Tetragonal LaRu2Al2 from first principles

LaRu2Al2 was built from LaRu2Ga2 (I4/mmm) by replacing Ga by Al.

r2SCAN: meta-GGA DFT (our DFT code), gave the structure
HSE06: hybrid DFT (our DFT code), relaxed for itself

Computing times, on virtual CPUs of a shared AMD EPYC server
Method | k-points | One run
r2SCAN (our DFT code) | 11×11×11 | 48 s on 1 CPU
r2SCAN (VASP) | 11×11×11 | not given
r2SCAN+SOC (our DFT code) | 11×11×11 | 85 s on 1 CPU
rMS-RPBEl (VASP) | 11×11×11 | not given
HSE06 (our DFT code) | 9×9×9 | 34 s on 6 CPUs
PBEsol+DMFT (w2dynamics) | 10×10×10 | not given
One run is the wall time to compute the 5-atom cell from scratch, at fixed geometry with those k-points, plus any analysis of its bands, orbitals and charges, which differs between methods. DMFT's k-points and times are for primitive cells, which can have fewer atoms, and one run covers its bands and all the iterations of its loop.

The plasma energy is the unscreened one, from the bands' slopes on the Fermi surface, which was sampled on a fine grid of its own, and not on the k-mesh. It is not the plasmon's energy, which is shifted by transitions between bands. Among metals that have been measured, Drude fits to optical data mostly come within 10% of such values for simple and noble metals. They are up to about 40% lower for transition metals and their compounds, and lower still for strongly correlated ones. The mean over directions is a root mean square, and can be far from the value in any one direction: here the values in the basal plane and along c differ by a factor of up to 1.5. The product ρλ of resistivity and mean free path follows from the Fermi surface alone, which was sampled on a fine grid of its own, and not on the k-mesh. It assumes one mean free path λ for all electrons, and gives neither ρ nor λ by itself. The smaller it is, the less resistivity a thin film's or wire's surfaces add. As a guide to real films it is rough: among metals that have been measured, fits to resistivity against thickness match it for some, and are larger for most, at times tenfold. The mean over directions is a harmonic one, and can be far from the value in any one direction: here the values in the basal plane and along c differ by a factor of up to 2.2. HSE06 tends to make a metal's bands too wide and its moments too large, so a GGA is often nearer to measurement.

Tetragonal, I4/mmm (No. 139), with a = 4.509 Å, c = 9.418 Å
Al 4e (0, 0, 0.351)
Ru 4d (0, 1/2, 1/4)
La 2a (0, 0, 0)

Property | r2SCAN | HSE06
Formation energy (eV/atom) | −0.507 | −0.616
Volume per atom (Å³) | 19.14 | 19.00
Drude plasma energy (mean over directions), in eV | 3.80 | n/a
Resistivity times mean free path, ρλ (mean over directions), in 10⁻¹⁶ Ω m² | 15.8 | n/a

It has no band gap in r2SCAN. It has none in HSE06 either. Dynamical mean-field theory (PBEsol+DMFT in w2dynamics; U = 4.7 eV and J = 0.62 eV on Ru d; no 4f states) describes the paramagnet at 600 K. Such results depend on U and J. The paramagnet is a Fermi liquid. It has a mass enhancement of 1.1 and no large unscreened d moment.

At 0 K, PBEsol in our DFT code finds it unstable against strain, though HSE06 finds no imaginary vibration at the zone centre.